Trigonal TiNb2Ta2N5 from first principles

TiNb2Ta2N5 was built from TiNb2Mo2N5 (P3m1; itself made from MoN by substitution) by replacing Mo by Ta.

Method
The DFT code relaxed the cell in r2SCAN, with the DFT code's soft PAW datasets, plane waves to 500 eV, Gaussian smearing of 0.1 eV. A copy was also relaxed with PBEsol.

Computing times, on virtual CPUs of a shared AMD EPYC server
Method | k-points | One run
r2SCAN | 13×13×2 | 50 s on 1 CPU
PBEsol | 13×13×2 | 30 s on 1 CPU
r2SCAN+SOC | 13×13×2 | 90 s on 1 CPU
HSE06 | 12×12×2 | 45 s on 4 CPUs
One run is the wall time to compute the 10-atom cell from scratch, at fixed geometry with those k-points, plus any analysis of its bands, orbitals and charges, which differs between methods.

The resistivity is only the part that phonons cause in a perfect, ordered crystal, by the Boltzmann equation with harmonic phonons and no thermal expansion. In tests, half of 74 compounds measured 1.1 to 2 times r2SCAN's value, or 1.2 to 2.1 times PBEsol's, in part from their defects. A quarter measured more, carbides often several times as much, and a few about a third less than was computed. Spin-orbit coupling is left out, and can matter with Ta: in tests with Ta, W, Re, Ir and Pt, leaving it out put the resistivity 4 to 36% low. The mean over directions is the inverse of the mean conductivity, and is near a polycrystal's value.

Properties
Method | Formation energy (eV/atom) | Volume per atom (Å³) | Resistivity from phonons at 300 K (mean over directions), in μΩ cm | Bulk modulus (GPa)
r2SCAN | −1.389 | 10.61 | 47.0 | n/a
PBEsol | −1.390 | 10.43 | 34.1 | 332

It has no band gap in r2SCAN. It has none in HSE06 either.

Stability
At 0 K, r2SCAN finds no imaginary vibration in a supercell of 500 atoms.

Structure
Trigonal, P3m1 (No. 156), with a = 2.937 Å, c = 14.202 Å
N 1a (0, 0, 0.0963), 1a (0, 0, 0.2984), 1a (0, 0, 0.4991), 1a (0, 0, 0.7033), 1a (0, 0, 0.9028)
Ti 1b (1/3, 2/3, 0.0003)
Nb 1b (1/3, 2/3, 0.1953), 1b (1/3, 2/3, 0.6015)
Ta 1b (1/3, 2/3, 0.3984), 1b (1/3, 2/3, 0.8047)